Relaxed structures: TiSnSSe3

One point defect at a time was put into TiSnSSe3: Se-on-S antisite; H interstitial. The perfect cell has 24 atoms. Its lattice was held, and the atoms relaxed.

A neutral Se-on-S antisite in TiSnSSe3 (P3m1), 24-atom cell, relaxed in PBE+D3(BJ) (GPAW):
{"group": "P3m1", "cell": {"a": 7.303, "c": 11.745}, "sites": [["S", "3d", 0.5006, 0.0013, 0.8856], ["Se", "1a", 0, 0, 0.3619], ["Se", "1a", 0, 0, 0.8685], ["Se", "1b", "1/3", "2/3", 0.1224], ["Se", "1b", "1/3", "2/3", 0.643], ["Se", "3d", 0.0032, 0.5016, 0.3603], ["Se", "3d", 0.3312, 0.1656, 0.1223], ["Se", "3d", 0.3372, 0.1686, 0.6412], ["Sn", "1c", "2/3", "1/3", 0.4978], ["Sn", "3d", 0.1667, 0.3333, 0.5025], ["Ti", "1c", "2/3", "1/3", 0.9875], ["Ti", "3d", 0.1678, 0.3356, 0.9945]]}

A neutral H interstitial in TiSnSSe3 (P3m1), 24-atom cell, relaxed in PBE+D3(BJ) (GPAW):
{"group": "P3m1", "cell": {"a": 7.303, "c": 11.745}, "sites": [["H", "1c", "2/3", "1/3", 0.7725], ["S", "1c", "2/3", "1/3", 0.8894], ["S", "3d", 0.167, 0.3339, 0.8822], ["Se", "1a", 0, 0, 0.1288], ["Se", "1a", 0, 0, 0.6391], ["Se", "1c", "2/3", "1/3", 0.3585], ["Se", "3d", 0.0031, 0.5016, 0.6384], ["Se", "3d", 0.1662, 0.3324, 0.3572], ["Se", "3d", 0.5024, 0.0048, 0.1183], ["Sn", "1b", "1/3", "2/3", 0.4947], ["Sn", "3d", 0.3331, 0.1666, 0.4987], ["Ti", "1b", "1/3", "2/3", 0.0006], ["Ti", "3d", 0.3088, 0.1544, 0.9909]]}
